Relaxed structures: YNbO4

In YNbO4, one Y atom in 8 was replaced by In or Sb. All runs used one cell of 48 atoms, in which the atoms and the lattice relaxed.

YNbO4 (I41/a), relaxed in r2SCAN+rVV10+SOC:
{"group": "I4_1/a", "origin": 2, "cell": {"a": 5.183, "c": 10.925}, "sites": [["Nb", "4a", 0, 0.25, 0.125], ["O", "16f", 0.1793, 0.4993, 0.2154], ["Y", "4b", 0, 0.25, 0.625]]}

In substituting for Y in YNbO4 (I41/a), 1 in 8, relaxed in HSE06:
{"group": "I-4", "cell": {"a": 7.312, "c": 21.899}, "sites": [["In", "2d", 0, 0.5, 0.75], ["Nb", "4e", 0, 0, 0.2494], ["Nb", "4f", 0, 0.5, 0.0003], ["Nb", "8g", 0.2489, 0.7492, 0.8731], ["O", "8g", 0.0311, 0.2117, 0.2954], ["O", "8g", 0.0339, 0.2196, 0.7931], ["O", "8g", 0.0339, 0.2816, 0.1711], ["O", "8g", 0.0344, 0.291, 0.6703], ["O", "8g", 0.0383, 0.7877, 0.9186], ["O", "8g", 0.0389, 0.713, 0.5443], ["O", "8g", 0.0396, 0.7865, 0.4187], ["O", "8g", 0.0397, 0.7133, 0.0445], ["Y", "2a", 0, 0, 0], ["Y", "2b", 0, 0, 0.5], ["Y", "2c", 0, 0.5, 0.25], ["Y", "8g", 0.2486, 0.7492, 0.6253]]}

In substituting for Y in YNbO4 (I41/a), 1 in 8, relaxed in PBEsol:
{"group": "I-4", "cell": {"a": 7.292, "c": 21.72}, "sites": [["In", "2d", 0, 0.5, 0.75], ["Nb", "4e", 0, 0, 0.2494], ["Nb", "4f", 0, 0.5, 0.0003], ["Nb", "8g", 0.249, 0.7493, 0.8734], ["O", "8g", 0.0295, 0.2138, 0.2962], ["O", "8g", 0.0319, 0.2208, 0.7943], ["O", "8g", 0.0323, 0.2796, 0.1718], ["O", "8g", 0.0329, 0.2878, 0.6713], ["O", "8g", 0.0358, 0.7149, 0.5454], ["O", "8g", 0.036, 0.7854, 0.9197], ["O", "8g", 0.0369, 0.7153, 0.0454], ["O", "8g", 0.0372, 0.784, 0.4199], ["Y", "2a", 0, 0, 0], ["Y", "2b", 0, 0, 0.5], ["Y", "2c", 0, 0.5, 0.25], ["Y", "8g", 0.2488, 0.7495, 0.6253]]}

In substituting for Y in YNbO4 (I41/a), 1 in 8, relaxed in r2SCAN:
{"group": "I-4", "cell": {"a": 7.328, "c": 21.899}, "sites": [["In", "2d", 0, 0.5, 0.75], ["Nb", "4e", 0, 0, 0.2494], ["Nb", "4f", 0, 0.5, 0.0003], ["Nb", "8g", 0.2488, 0.749, 0.8731], ["O", "8g", 0.0304, 0.2126, 0.2957], ["O", "8g", 0.0332, 0.2205, 0.7935], ["O", "8g", 0.0332, 0.2806, 0.1714], ["O", "8g", 0.0336, 0.2903, 0.6708], ["O", "8g", 0.0372, 0.7867, 0.9191], ["O", "8g", 0.0376, 0.714, 0.5448], ["O", "8g", 0.0386, 0.7856, 0.4191], ["O", "8g", 0.0386, 0.7142, 0.0449], ["Y", "2a", 0, 0, 0], ["Y", "2b", 0, 0, 0.5], ["Y", "2c", 0, 0.5, 0.25], ["Y", "8g", 0.2487, 0.7493, 0.6254]]}

In substituting for Y in YNbO4 (I41/a), 1 in 8, relaxed in r2SCAN+rVV10+SOC:
{"group": "I-4", "cell": {"a": 7.307, "c": 21.783}, "sites": [["In", "2d", 0, 0.5, 0.75], ["Nb", "4e", 0, 0, 0.2493], ["Nb", "4f", 0, 0.5, 0.0003], ["Nb", "8g", 0.2489, 0.7489, 0.8732], ["O", "8g", 0.0292, 0.2132, 0.2961], ["O", "8g", 0.0322, 0.2212, 0.7938], ["O", "8g", 0.0328, 0.2791, 0.1718], ["O", "8g", 0.0331, 0.2892, 0.6712], ["O", "8g", 0.0361, 0.7145, 0.5452], ["O", "8g", 0.0365, 0.7855, 0.9194], ["O", "8g", 0.0372, 0.7148, 0.0452], ["O", "8g", 0.0378, 0.7843, 0.4196], ["Y", "2a", 0, 0, 0], ["Y", "2b", 0, 0, 0.5], ["Y", "2c", 0, 0.5, 0.25], ["Y", "8g", 0.2488, 0.7493, 0.6254]]}

Sb substituting for Y in YNbO4 (I41/a), 1 in 8, relaxed in HSE06 (doubtful: the cell's symmetry or starting geometry may have kept it from a lower structure):
{"group": "I-4", "cell": {"a": 7.344, "c": 21.991}, "sites": [["Nb", "4e", 0, 0, 0.2508], ["Nb", "4f", 0, 0.5, 0], ["Nb", "8g", 0.2487, 0.2505, 0.1243], ["O", "8g", 0.0361, 0.7128, 0.0445], ["O", "8g", 0.0363, 0.7869, 0.4198], ["O", "8g", 0.0366, 0.7126, 0.5444], ["O", "8g", 0.0367, 0.7872, 0.9197], ["O", "8g", 0.0375, 0.2104, 0.795], ["O", "8g", 0.0376, 0.2891, 0.1689], ["O", "8g", 0.0383, 0.2838, 0.669], ["O", "8g", 0.0394, 0.2138, 0.2942], ["Sb", "2d", 0, 0.5, 0.75], ["Y", "2a", 0, 0, 0], ["Y", "2b", 0, 0, 0.5], ["Y", "2c", 0, 0.5, 0.25], ["Y", "8g", 0.2498, 0.2502, 0.3751]]}

Sb substituting for Y in YNbO4 (I41/a), 1 in 8, relaxed in PBEsol (doubtful: the cell's symmetry or starting geometry may have kept it from a lower structure):
{"group": "I-4", "cell": {"a": 7.322, "c": 21.8}, "sites": [["Nb", "4e", 0, 0, 0.251], ["Nb", "4f", 0, 0.5, 0.5], ["Nb", "8g", 0.2484, 0.2504, 0.1243], ["O", "8g", 0.0336, 0.7148, 0.0454], ["O", "8g", 0.0342, 0.7146, 0.5454], ["O", "8g", 0.0343, 0.2119, 0.7961], ["O", "8g", 0.0345, 0.7844, 0.4208], ["O", "8g", 0.0346, 0.7845, 0.9207], ["O", "8g", 0.0354, 0.287, 0.1697], ["O", "8g", 0.0363, 0.2803, 0.67], ["O", "8g", 0.0372, 0.2162, 0.2951], ["Sb", "2d", 0, 0.5, 0.75], ["Y", "2a", 0, 0, 0], ["Y", "2b", 0, 0, 0.5], ["Y", "2c", 0, 0.5, 0.25], ["Y", "8g", 0.2496, 0.2503, 0.3752]]}

Sb substituting for Y in YNbO4 (I41/a), 1 in 8, relaxed in r2SCAN (doubtful: the cell's symmetry or starting geometry may have kept it from a lower structure):
{"group": "I-4", "cell": {"a": 7.359, "c": 21.99}, "sites": [["Nb", "4e", 0, 0, 0.2508], ["Nb", "4f", 0, 0.5, 0], ["Nb", "8g", 0.2486, 0.2503, 0.1244], ["O", "8g", 0.0352, 0.7138, 0.0449], ["O", "8g", 0.0356, 0.7859, 0.4201], ["O", "8g", 0.0357, 0.7136, 0.5448], ["O", "8g", 0.0358, 0.7861, 0.9201], ["O", "8g", 0.0359, 0.2114, 0.7954], ["O", "8g", 0.0364, 0.288, 0.1693], ["O", "8g", 0.0372, 0.2826, 0.6694], ["O", "8g", 0.0382, 0.2148, 0.2946], ["Sb", "2d", 0, 0.5, 0.75], ["Y", "2a", 0, 0, 0], ["Y", "2b", 0, 0, 0.5], ["Y", "2c", 0, 0.5, 0.25], ["Y", "8g", 0.2497, 0.2501, 0.3751]]}

Sb substituting for Y in YNbO4 (I41/a), 1 in 8, relaxed in r2SCAN+rVV10+SOC (doubtful: the cell's symmetry or starting geometry may have kept it from a lower structure):
{"group": "I-4", "cell": {"a": 7.337, "c": 21.87}, "sites": [["Nb", "4e", 0, 0, 0.2508], ["Nb", "4f", 0, 0.5, 0.5], ["Nb", "8g", 0.2486, 0.2503, 0.1244], ["O", "8g", 0.034, 0.7144, 0.0452], ["O", "8g", 0.0344, 0.2121, 0.7958], ["O", "8g", 0.0345, 0.7142, 0.5452], ["O", "8g", 0.035, 0.7846, 0.4205], ["O", "8g", 0.0352, 0.7847, 0.9205], ["O", "8g", 0.0357, 0.2867, 0.1697], ["O", "8g", 0.0366, 0.2812, 0.6699], ["O", "8g", 0.0369, 0.2155, 0.295], ["Sb", "2d", 0, 0.5, 0.75], ["Y", "2a", 0, 0, 0], ["Y", "2b", 0, 0, 0.5], ["Y", "2c", 0, 0.5, 0.25], ["Y", "8g", 0.2497, 0.2501, 0.3751]]}
